Computed properties of Pb2ScBiSn2O9 (Cmmm)

This crystal was built from Ba2ScBiTi2O9 (Cmmm) by replacing Ti by Pb, then replacing Pb by Sn, then replacing Ba by Pb.

We optimised the atoms and lattice with plane-wave r2SCAN in VASP, keeping the symmetry. We then ran the hybrid HSE06 (VASP) on the result. For comparison we relaxed it with PBEsol (VASP) and the machine-learned potential MACE-MPA-0.

Computing times, on virtual CPUs of a shared Intel Xeon server
Method | k-points | One run
r2SCAN (VASP) | 5×5×7 | 3.9 min on 8 CPUs
PBEsol (VASP) | 5×5×7 | 2.2 min on 8 CPUs
MS2 (VASP) | 5×5×7 | 8.6 min on 2 CPUs
OFR2 (VASP) | 5×5×7 | 3.8 min on 6 CPUs
HSE06 (VASP) | 3×3×4 | 68 min on 16 CPUs
HSE06+BSE (VASP) | 5×5×6 | 70 min on 16 CPUs
MACE-MPA-0 | n/a | under 1 s on 1 CPU
One run is the wall time to compute the 15-atom cell from scratch, at fixed geometry with those k-points, plus any analysis of its bands, orbitals and charges, which differs between methods. Semilocal runs correct the energies, forces and stresses of HSE06 (VASP) for a coarse k-mesh, and a single run's time leaves them out. The time of a method with +BSE in its name includes its semilocal bands and screening, but not the run whose gap it borrows.

A machine-learned potential finds that this structure, once disturbed, distorts and gains at least 95 meV per atom. Spin-orbit coupling is left out of the properties listed below, though the crystal holds Bi and Pb. Optical values are for the mean permittivity over polarisations, from direct transitions, broadened by 0.1 eV or more, and lack excitons, local fields and phonons. They have a k-mesh of their own (8×8×10), which can leave them a few per cent off. For HSE06 they come from the transitions of r2SCAN, all moved by the difference between the direct gaps, which can jump by a few tenths of an eV where that gap changes its k-point or its bands. The onset of absorption is not the band gap. In tests on known crystals, it was typically 23% too low in PBEsol and 8% too low in r2SCAN, but 9% too high with the hybrid HSE06. In tests on transparent crystals, the index at 589 nm was typically 11% too high in PBEsol and 6% too high in r2SCAN, and 3 or 4% off with the hybrid HSE06. The HSE06 k-mesh is coarse, which can put its gap about 0.05 eV off.

Orthorhombic, Cmmm (No. 65), with a = 5.768 Å, b = 17.252 Å, c = 4.085 Å
O 2b (0, 1/2, 0), 4f (1/4, 1/4, 1/2), 4i (0, 0.1501, 0), 8q (0.241, 0.0817, 1/2)
Sc 2c (0, 1/2, 1/2)
Sn 4j (0, 0.1683, 1/2)
Pb 4i (0, 0.3488, 0)
Bi 2a (0, 0, 0)

Sc has 6 O at 2.04 to 2.05 Å; Sn has 6 O at 2.02 to 2.07 Å.

At 0 K, MACE-MPA-0 finds it unstable, with imaginary vibration at the zone centre (down to 173i cm⁻¹).

Property | r2SCAN | HSE06 | PBEsol | MACE-MPA-0
Band gap (eV) | 2.37 | 3.13 | 1.96 | n/a
Formation energy (eV/atom) | −1.840 | n/a | −1.730 | −1.782
Volume per atom (Å³) | 13.55 | n/a | 13.46 | 13.93
Onset of strong absorption (10 per μm), in eV | 3.23 | 3.82 | 2.81 | n/a
Reflectance at 589 nm (%) | 20.9 | 18.5 | 25.4 | n/a
Refractive index at 589 nm | 2.68 | 2.51 | 3.03 | n/a

In r2SCAN the gap is indirect; the valence edge is mainly O p. Excitons were added by the Bethe-Salpeter equation (HSE06+BSE, in VASP), on r2SCAN bands moved rigidly to the gap of HSE06. The equation's k-mesh and limited bands can put its refractive index 5% off, or 10% near the absorption edge. HSE06's gap is often 1 to 3 eV too narrow in a wide-gap crystal, and about 1 eV in a thin film, which puts the excitons too low by as much, and an index up to 15% too high. In HSE06+BSE, the mean refractive index at 589 nm is 2.67.